Relaxed structures: Zn4S3Te

One point defect at a time was put into Zn4S3Te: S vacancy (site 1 of 2); S vacancy (site 2 of 2); Zn-on-Te antisite. The perfect cell has 32 atoms. Its lattice was held, and the atoms relaxed.

A neutral S vacancy (site 1 of 2) in Zn4S3Te (P-4m2), 32-atom cell, relaxed in PBEsol:
31
Lattice="0 7.8552 0 -7.8552 0 0 3.9276 3.9276 10.9938" pbc="T T T"
Te -3.91 3.938 0.048
Te -7.806 0.085 0.054
Te -3.98 0.268 0.188
Zn -0.028 5.918 1.622
Zn -3.864 5.99 1.591
Zn 0.133 2.074 1.777
Zn -5.046 2.232 1.784
S -1.88 1.965 2.863
S -5.867 5.831 2.852
S -1.943 5.878 2.948
Zn -5.864 3.677 3.874
Zn -1.896 7.903 4.122
Zn -1.92 3.844 4.184
Zn -5.845 7.411 4.467
S -3.96 3.868 5.375
S 0.115 3.876 5.378
S 0.039 7.845 5.509
S -3.869 7.859 5.497
Zn -3.882 5.812 6.728
Zn 0.037 5.809 6.729
Zn -3.952 9.858 6.789
Zn 0.071 9.853 6.768
S -1.92 5.853 8.025
S 1.997 5.881 8.033
S -1.931 9.846 8.011
S 1.97 9.867 8.153
Zn 1.977 7.819 9.349
Zn -1.876 7.884 9.292
Zn -1.89 3.891 9.385
Zn 1.932 4.024 9.467
Te -3.865 7.874 10.956

A neutral S vacancy (site 2 of 2) in Zn4S3Te (P-4m2), 32-atom cell, relaxed in PBEsol:
31
Lattice="0 7.8552 0 -7.8552 0 0 3.9276 3.9276 10.9938" pbc="T T T"
Te -3.974 0.039 0.011
Te -0.044 3.964 0.011
Te -3.936 4.012 0.07
Zn -0.087 1.969 1.633
Zn -3.899 2.008 1.671
Zn -0.053 5.942 1.685
Zn -3.831 5.989 1.751
S -5.93 2.009 2.913
S -1.976 1.994 2.992
S -5.902 5.928 2.957
S -1.901 6.078 3.104
Zn -5.56 7.916 4.041
Zn -1.971 4.006 4.183
Zn -5.903 3.957 4.266
Zn -1.538 8.068 4.642
S -0.031 3.846 5.484
S -3.937 3.93 5.508
S -3.853 7.879 5.532
Zn -0.221 9.386 6.374
Zn -3.965 5.896 6.75
Zn -4.014 9.819 6.833
Zn -0.068 5.554 6.975
S 1.77 9.748 7.912
S -2.001 9.823 8.024
S -2.016 5.922 8.103
S 1.919 5.895 8.059
Zn 1.859 3.824 9.264
Zn -2.015 3.891 9.346
Zn 1.906 7.901 9.332
Zn -1.977 7.934 9.383
Te 3.835 3.928 10.946

A neutral Zn-on-Te antisite in Zn4S3Te (P-4m2), 32-atom cell, relaxed in PBEsol:
{"group": "I-4m2", "cell": {"a": 7.855, "c": 21.988}, "sites": [["S", "2c", 0, 0.5, 0.25], ["S", "2d", 0, 0.5, 0.75], ["S", "4e", 0, 0, 0.249], ["S", "16j", 0.2437, 0.2512, 0.6346], ["Te", "2b", 0, 0, 0.5], ["Te", "4f", 0, 0.5, 0.0078], ["Zn", "2a", 0, 0, 0], ["Zn", "8i", 0, 0.2095, 0.0834], ["Zn", "8i", 0, 0.2486, 0.3078], ["Zn", "8i", 0, 0.2529, 0.8074], ["Zn", "8i", 0, 0.258, 0.5722]]}
